Relaxed structures: CaCdPb

A uniaxial stress strained CaCdPb along [1-100]. Positive strain is tensile. Indices refer to the conventional cell of the ordered crystal (P-62m). The atoms and the rest of the lattice relaxed, so that the only stress is the imposed one.

CaCdPb (P-62m), relaxed in PBEsol (GPAW):
{"group": "P-62m", "cell": {"a": 7.669, "c": 4.734}, "sites": [["Ca", "3g", 0, 0.5709, 0.5], ["Cd", "3f", 0, 0.2476, 0], ["Pb", "1b", 0, 0, 0.5], ["Pb", "2c", "1/3", "2/3", 0]]}

CaCdPb (P-62m), -1% uniaxial strain along [1-100], relaxed in PBEsol (GPAW):
{"group": "Amm2", "cell": {"a": 4.752, "b": 13.151, "c": 7.686}, "sites": [["Ca", "2b", 0.5, 0, 0.4292], ["Ca", "4e", 0.5, 0.2151, 0.7842], ["Cd", "2a", 0, 0, 0.7531], ["Cd", "4d", 0, 0.1229, 0.1247], ["Pb", "2b", 0.5, 0, 0.0002], ["Pb", "4d", 0, 0.1669, 0.4998]]}

CaCdPb (P-62m), +1% uniaxial strain along [1-100], relaxed in PBEsol (GPAW):
{"group": "Amm2", "cell": {"a": 4.719, "b": 13.416, "c": 7.649}, "sites": [["Ca", "2b", 0.5, 0, 0.571], ["Ca", "4e", 0.5, 0.2139, 0.2133], ["Cd", "2a", 0, 0, 0.2481], ["Cd", "4d", 0, 0.1249, 0.8773], ["Pb", "2b", 0.5, 0, 0], ["Pb", "4d", 0, 0.1664, 0.4999]]}

CaCdPb (P-62m), +2% uniaxial strain along [1-100], relaxed in PBEsol (GPAW):
{"group": "Amm2", "cell": {"a": 4.703, "b": 13.549, "c": 7.63}, "sites": [["Ca", "2b", 0.5, 0, 0.571], ["Ca", "4e", 0.5, 0.2133, 0.2121], ["Cd", "2a", 0, 0, 0.2486], ["Cd", "4d", 0, 0.1259, 0.8783], ["Pb", "2b", 0.5, 0, 0.9999], ["Pb", "4d", 0, 0.1661, 0.4998]]}

CaCdPb (P-62m), +2% uniaxial strain along [1-100], other dimensions held, relaxed in PBEsol (GPAW):
{"group": "Amm2", "cell": {"a": 4.734, "b": 13.549, "c": 7.669}, "sites": [["Ca", "2b", 0.5, 0, 0.5709], ["Ca", "4e", 0.5, 0.2136, 0.2126], ["Cd", "2a", 0, 0, 0.2484], ["Cd", "4d", 0, 0.1255, 0.8778], ["Pb", "2b", 0.5, 0, 0], ["Pb", "4d", 0, 0.1662, 0.4999]]}
